Relaxed structures: MnCo2Si

In MnCo2Si, one Co atom in 16 was replaced by Be, Ca or Hf. All runs used one cell of 32 atoms, in which the atoms and the lattice relaxed.

Be substituting for Co in MnCo2Si (Fm-3m), 1 in 16, spin-polarized, relaxed in r2SCAN:
{"group": "F-43m", "cell": {"a": 11.155}, "sites": [["Be", "4a", 0, 0, 0], ["Co", "4b", 0, 0, 0.5], ["Co", "4c", 0.25, 0.25, 0.25], ["Co", "4d", 0.25, 0.25, 0.75], ["Co", "24f", 0, 0, 0.2493], ["Co", "24g", 0.0003, 0.25, 0.25], ["Mn", "16e", 0.1224, 0.1224, 0.1224], ["Mn", "16e", 0.1246, 0.1246, 0.6246], ["Si", "16e", 0.1255, 0.1255, 0.3745], ["Si", "16e", 0.1262, 0.1262, 0.8738]]}

Be substituting for Co in MnCo2Si (Fm-3m), 1 in 16, spin-polarized, relaxed in PBEsol:
{"group": "F-43m", "cell": {"a": 11.107}, "sites": [["Be", "4a", 0, 0, 0], ["Co", "4b", 0, 0, 0.5], ["Co", "4c", 0.25, 0.25, 0.25], ["Co", "4d", 0.25, 0.25, 0.75], ["Co", "24f", 0, 0, 0.2492], ["Co", "24g", 0.0004, 0.25, 0.25], ["Mn", "16e", 0.1224, 0.1224, 0.1224], ["Mn", "16e", 0.1247, 0.1247, 0.6247], ["Si", "16e", 0.1253, 0.1253, 0.3747], ["Si", "16e", 0.126, 0.126, 0.874]]}

Ca substituting for Co in MnCo2Si (Fm-3m), 1 in 16, spin-polarized, relaxed in r2SCAN:
{"group": "F-43m", "cell": {"a": 11.327}, "sites": [["Ca", "4a", 0, 0, 0], ["Co", "4b", 0, 0, 0.5], ["Co", "4c", 0.25, 0.25, 0.25], ["Co", "4d", 0.25, 0.25, 0.75], ["Co", "24f", 0, 0, 0.253], ["Co", "24g", 0.0001, 0.25, 0.75], ["Mn", "16e", 0.1237, 0.1237, 0.6237], ["Mn", "16e", 0.1296, 0.1296, 0.1296], ["Si", "16e", 0.1237, 0.1237, 0.3763], ["Si", "16e", 0.1343, 0.1343, 0.8657]]}

Ca substituting for Co in MnCo2Si (Fm-3m), 1 in 16, spin-polarized, relaxed in PBEsol:
{"group": "F-43m", "cell": {"a": 11.264}, "sites": [["Ca", "4a", 0, 0, 0], ["Co", "4b", 0, 0, 0.5], ["Co", "4c", 0.25, 0.25, 0.25], ["Co", "4d", 0.25, 0.25, 0.75], ["Co", "24f", 0, 0, 0.2527], ["Co", "24g", 0.0003, 0.25, 0.25], ["Mn", "16e", 0.1238, 0.1238, 0.6238], ["Mn", "16e", 0.1294, 0.1294, 0.1294], ["Si", "16e", 0.1236, 0.1236, 0.3764], ["Si", "16e", 0.134, 0.134, 0.866]]}

Hf substituting for Co in MnCo2Si (Fm-3m), 1 in 16, spin-polarized, relaxed in r2SCAN:
{"group": "F-43m", "cell": {"a": 11.324}, "sites": [["Co", "4b", 0, 0, 0.5], ["Co", "4c", 0.25, 0.25, 0.25], ["Co", "4d", 0.25, 0.25, 0.75], ["Co", "24f", 0, 0, 0.2474], ["Co", "24g", 0.0004, 0.25, 0.25], ["Hf", "4a", 0, 0, 0], ["Mn", "16e", 0.1236, 0.1236, 0.6236], ["Mn", "16e", 0.131, 0.131, 0.131], ["Si", "16e", 0.1236, 0.1236, 0.3764], ["Si", "16e", 0.1338, 0.1338, 0.8662]]}

Hf substituting for Co in MnCo2Si (Fm-3m), 1 in 16, spin-polarized, relaxed in PBEsol:
{"group": "F-43m", "cell": {"a": 11.243}, "sites": [["Co", "4b", 0, 0, 0.5], ["Co", "4c", 0.25, 0.25, 0.25], ["Co", "4d", 0.25, 0.25, 0.75], ["Co", "24f", 0, 0, 0.2506], ["Co", "24g", 0.0003, 0.25, 0.25], ["Hf", "4a", 0, 0, 0], ["Mn", "16e", 0.1239, 0.1239, 0.6239], ["Mn", "16e", 0.1296, 0.1296, 0.1296], ["Si", "16e", 0.1239, 0.1239, 0.3761], ["Si", "16e", 0.1329, 0.1329, 0.8671]]}
